Relaxed structures: AuInBi

In AuInBi, a fraction x of the Bi atoms was replaced by Sn. Every composition used one cell of 12 atoms with 4 of these sites, and the atoms and the lattice relaxed.

AuInBi (C2/m), relaxed in r2SCAN:
{"group": "C2/m", "cell": {"a": 7.927, "b": 4.578, "c": 9.146, "beta": 106.87}, "sites": [["Au", "4i", 0.0963, 0, 0.2898], ["Bi", "4i", 0.1212, 0.5, 0.8606], ["In", "4i", 0.2054, 0, 0.6154]]}

AuInBi (C2/m), relaxed in PBEsol:
{"group": "C2/m", "cell": {"a": 7.876, "b": 4.554, "c": 8.988, "beta": 106.98}, "sites": [["Au", "4i", 0.095, 0, 0.2859], ["Bi", "4i", 0.1226, 0.5, 0.8668], ["In", "4i", 0.2059, 0, 0.6158]]}

Au4In4SnBi3 (Pm), relaxed in PBEsol:
{"group": "Pm", "cell": {"a": 7.817, "b": 4.508, "c": 9.0, "beta": 106.84}, "sites": [["Au", "1a", 0.0961, 0, 0.2868], ["Au", "1a", 0.9109, 0, 0.723], ["Au", "1b", 0.4023, 0.5, 0.719], ["Au", "1b", 0.5938, 0.5, 0.281], ["Bi", "1a", 0.3693, 0, 0.1246], ["Bi", "1a", 0.6229, 0, 0.8705], ["Bi", "1b", 0.8819, 0.5, 0.1285], ["In", "1a", 0.2035, 0, 0.6147], ["In", "1a", 0.7942, 0, 0.3866], ["In", "1b", 0.2986, 0.5, 0.3884], ["In", "1b", 0.7055, 0.5, 0.6146], ["Sn", "1b", 0.1209, 0.5, 0.8622]]}

Au4In4SnBi3 (Pm), relaxed in HSEsol:
{"group": "Pm", "cell": {"a": 7.807, "b": 4.492, "c": 8.97, "beta": 106.9}, "sites": [["Au", "1a", 0.0969, 0, 0.2882], ["Au", "1a", 0.9097, 0, 0.7213], ["Au", "1b", 0.4022, 0.5, 0.7176], ["Au", "1b", 0.5944, 0.5, 0.2825], ["Bi", "1a", 0.3702, 0, 0.1294], ["Bi", "1a", 0.6214, 0, 0.8649], ["Bi", "1b", 0.8831, 0.5, 0.1343], ["In", "1a", 0.2037, 0, 0.6164], ["In", "1a", 0.7944, 0, 0.385], ["In", "1b", 0.2984, 0.5, 0.387], ["In", "1b", 0.7056, 0.5, 0.6162], ["Sn", "1b", 0.1201, 0.5, 0.8573]]}

Au2In2SnBi (Cm), relaxed in r2SCAN:
{"group": "Cm", "cell": {"a": 7.821, "b": 4.499, "c": 9.101, "beta": 106.97}, "sites": [["Au", "2a", 0.0917, 0, 0.2753], ["Au", "2a", 0.4046, 0.5, 0.7145], ["Bi", "2a", 0.1277, 0.5, 0.8756], ["In", "2a", 0.2021, 0, 0.6105], ["In", "2a", 0.2958, 0.5, 0.3847], ["Sn", "2a", 0.3781, 0, 0.1394]]}

Au2In2SnBi (Cm), relaxed in PBEsol:
{"group": "Cm", "cell": {"a": 7.772, "b": 4.469, "c": 8.967, "beta": 106.84}, "sites": [["Au", "2a", 0.0946, 0, 0.282], ["Au", "2a", 0.409, 0.5, 0.7282], ["Bi", "2a", 0.3725, 0, 0.1195], ["In", "2a", 0.204, 0, 0.6147], ["In", "2a", 0.2978, 0.5, 0.3898], ["Sn", "2a", 0.1221, 0.5, 0.8658]]}

Au2In2SnBi (Cm), relaxed in HSE06:
{"group": "Cm", "cell": {"a": 7.855, "b": 4.514, "c": 9.046, "beta": 107.27}, "sites": [["Au", "2a", 0.0907, 0, 0.2739], ["Au", "2a", 0.4057, 0.5, 0.7165], ["Bi", "2a", 0.1287, 0.5, 0.8755], ["In", "2a", 0.2031, 0, 0.6128], ["In", "2a", 0.2948, 0.5, 0.3828], ["Sn", "2a", 0.377, 0, 0.1385]]}

Au2In2SnBi (Cm), relaxed in HSEsol:
{"group": "Cm", "cell": {"a": 7.759, "b": 4.45, "c": 8.958, "beta": 107.19}, "sites": [["Au", "2a", 0.0944, 0, 0.2835], ["Au", "2a", 0.4093, 0.5, 0.7265], ["Bi", "2a", 0.3712, 0, 0.1234], ["In", "2a", 0.2042, 0, 0.6157], ["In", "2a", 0.2979, 0.5, 0.3892], ["Sn", "2a", 0.123, 0.5, 0.8617]]}

Au4In4Sn3Bi (Pm), relaxed in PBEsol:
{"group": "Pm", "cell": {"a": 7.769, "b": 4.422, "c": 8.927, "beta": 106.71}, "sites": [["Au", "1a", 0.0951, 0, 0.2746], ["Au", "1a", 0.9116, 0, 0.7396], ["Au", "1b", 0.4045, 0.5, 0.7201], ["Au", "1b", 0.5927, 0.5, 0.2771], ["Bi", "1b", 0.8707, 0.5, 0.1139], ["In", "1a", 0.1953, 0, 0.6102], ["In", "1a", 0.8005, 0, 0.3911], ["In", "1b", 0.2987, 0.5, 0.3865], ["In", "1b", 0.7071, 0.5, 0.617], ["Sn", "1a", 0.3768, 0, 0.1248], ["Sn", "1a", 0.6104, 0, 0.8678], ["Sn", "1b", 0.1367, 0.5, 0.8773]]}

Au4In4Sn3Bi (Pm), relaxed in HSEsol:
{"group": "Pm", "cell": {"a": 7.748, "b": 4.42, "c": 8.895, "beta": 107.07}, "sites": [["Au", "1a", 0.0947, 0, 0.2768], ["Au", "1a", 0.9116, 0, 0.7373], ["Au", "1b", 0.4045, 0.5, 0.719], ["Au", "1b", 0.5934, 0.5, 0.2783], ["Bi", "1b", 0.8708, 0.5, 0.1172], ["In", "1a", 0.1964, 0, 0.6114], ["In", "1a", 0.7999, 0, 0.3906], ["In", "1b", 0.2986, 0.5, 0.3849], ["In", "1b", 0.7069, 0.5, 0.6183], ["Sn", "1a", 0.3754, 0, 0.1275], ["Sn", "1a", 0.6109, 0, 0.8647], ["Sn", "1b", 0.137, 0.5, 0.8742]]}

AuInSn (C2/m), relaxed in r2SCAN:
{"group": "C2/m", "cell": {"a": 7.615, "b": 4.451, "c": 9.135, "beta": 106.58}, "sites": [["Au", "4i", 0.0888, 0, 0.2726], ["In", "4i", 0.2061, 0, 0.6095], ["Sn", "4i", 0.1274, 0.5, 0.8767]]}

AuInSn (C2/m), relaxed in PBEsol:
{"group": "C2/m", "cell": {"a": 7.563, "b": 4.431, "c": 9.026, "beta": 106.75}, "sites": [["Au", "4i", 0.0878, 0, 0.2698], ["In", "4i", 0.2062, 0, 0.6092], ["Sn", "4i", 0.1282, 0.5, 0.8797]]}

AuInSn (C2/m), relaxed in HSE06:
{"group": "C2/m", "cell": {"a": 7.684, "b": 4.494, "c": 8.984, "beta": 106.06}, "sites": [["Au", "4i", 0.0905, 0, 0.2719], ["In", "4i", 0.2072, 0, 0.6132], ["Sn", "4i", 0.122, 0.5, 0.8755]]}
